Crystal record: Zr2Ta3C5 (C2/m)

The starting structure is that of TaC (Fm-3m), with 2/5 of the Ta replaced by Zr in one ordered arrangement.

PBEsol: plane-wave DFT (VASP), gave the structure
MACE-MPA-0: machine-learned potential, relaxed for itself

Computing times, on virtual CPUs of a shared server
Method | k-points | One run
PBEsol (VASP) | 10×10×10 | 2.2 min on 8 CPUs
MACE-MPA-0 | n/a | under 1 s on 1 CPU
One run is the wall time to compute the 10-atom cell from scratch, at fixed geometry with those k-points, plus any analysis of its bands, orbitals and charges, which differs between methods.

The density of states is a broadened average over interpolated bands, and can be 20% or more from the value at the Fermi level itself. The formation energy's elemental references include diamond-cubic C. The k-mesh alone can make changes of about 3% in the density of states, so its trend here is hardly resolved.

The crystal is monoclinic, C2/m (No. 12), with a = 10.609 Å, b = 3.201 Å, c = 7.851 Å, β = 119.6°. Its sites are C 4i (0.2015, 0, 0.789), 4i (0.3973, 0, 0.593), 2a (0, 0, 0); Zr 4i (0.3992, 0, 0.102); Ta 4i (0.1974, 0, 0.301), 2c (0, 0, 1/2).

Property | Method and value
Formation energy (eV/atom) | PBEsol gives −0.803, MACE-MPA-0 gives −0.780
Volume per atom (Å³) | PBEsol gives 11.59, MACE-MPA-0 gives 11.85
Bulk modulus (GPa) | MACE-MPA-0 gives 335
Density of states at E_F (states/eV per atom) | PBEsol gives 0.29

It has no band gap in PBEsol, and the states at the Fermi level are mainly Ta d, C p and Zr d.

At 0 K, MACE-MPA-0 finds no imaginary vibration in a supercell of 80 atoms.